Zr3NiAuCuAl3 (P-6)

The starting structure is a calculated one from the Open Quantum Materials Database.

Method
We optimised the atoms and lattice with plane-wave r2SCAN in our DFT code, keeping the symmetry. For comparison we relaxed it with PBEsol (our DFT code).

Computing times, on virtual CPUs of a shared AMD EPYC server
Method | k-points | One run
r2SCAN (our DFT code) | 6×6×8 | 73 s on 1 CPU
PBEsol (our DFT code) | 6×6×8 | 48 s on 1 CPU
SCAN (VASP) | 6×6×8 | not given
HSE06 (our DFT code) | 6×6×8 | 72 s on 6 CPUs
sX-LDA (VASP) | 6×6×8 | not given
One run is the wall time to compute the 9-atom cell from scratch, at fixed geometry with those k-points, plus any analysis of its bands, orbitals and charges, which differs between methods. sX-LDA (VASP) takes its exact exchange from every second k-point along each axis.

The properties listed below are for a state with no moment on Ni. The resistivity is only the part that phonons cause in a perfect, ordered crystal, by the Boltzmann equation with harmonic phonons and no thermal expansion. In tests, half of 74 compounds measured 1.1 to 2 times r2SCAN's value, or 1.2 to 2.1 times PBEsol's, in part from their defects. A quarter measured more, carbides often several times as much, and a few about a third less than was computed. Spin-orbit coupling is left out, and can matter with Au: in tests with Ta, W, Re, Ir and Pt, leaving it out put the resistivity 4 to 36% low. The mean over directions is the inverse of the mean conductivity, and is near a polycrystal's value.

Structure
The crystal is hexagonal (P-6). Its primitive cell in extended XYZ format, in Å:
9
Lattice="6.6366 0 0 -3.3183 5.7474 0 0 0 4.0019" pbc="T T T"
Al -1.727 5.719 2.001
Al -0.771 1.392 2.001
Al 2.498 4.384 2.001
Ni 0 0 0
Cu 0 3.832 2.001
Zr 0.634 5.683 0
Zr -1.92 3.455 0
Zr 1.286 2.357 0
Au 3.318 1.916 2.001

Stability
At 0 K, r2SCAN finds no imaginary vibration in a supercell of 108 atoms.

Properties
Property | r2SCAN | PBEsol
Formation energy (eV/atom) | −0.651 | −0.618
Volume per atom (Å³) | 16.96 | 16.66
Resistivity from phonons at 300 K (mean over directions), in μΩ cm | 75.3 | n/a
Bulk modulus (GPa) | n/a | 142

It has no band gap in r2SCAN. It has none in HSE06 or sX-LDA either.